Relaxed structures: BaSrZr2O6

In BaSrZr2O6, every Ba atom was replaced by Ca, Sn or Pb. Each began in the structure of BaSrZr2O6, and the atoms and the lattice relaxed within its symmetry.

PbSrZr2O6 (Amm2), unstable to distortion according to a learned potential, relaxed in PBEsol (VASP):
{"group": "Amm2", "cell": {"a": 8.257, "b": 5.839, "c": 5.946}, "sites": [["O", "2a", 0, 0, 0.4768], ["O", "2b", 0.5, 0, 0.4609], ["O", "8f", 0.2431, 0.2359, 0.2261], ["Pb", "2b", 0.5, 0, 0.0679], ["Sr", "2a", 0, 0, 0.037], ["Zr", "4c", 0.2479, 0, 0.5063]]}

PbSrZr2O6 (Amm2), held on the lattice of BaSrZr2O6, relaxed in PBEsol (VASP):
{"group": "Amm2", "cell": {"a": 8.318, "b": 5.884, "c": 5.898}, "sites": [["O", "2a", 0, 0, 0.4801], ["O", "2b", 0.5, 0, 0.4631], ["O", "8f", 0.2429, 0.2352, 0.2256], ["Pb", "2b", 0.5, 0, 0.0674], ["Sr", "2a", 0, 0, 0.0353], ["Zr", "4c", 0.2477, 0, 0.5059]]}
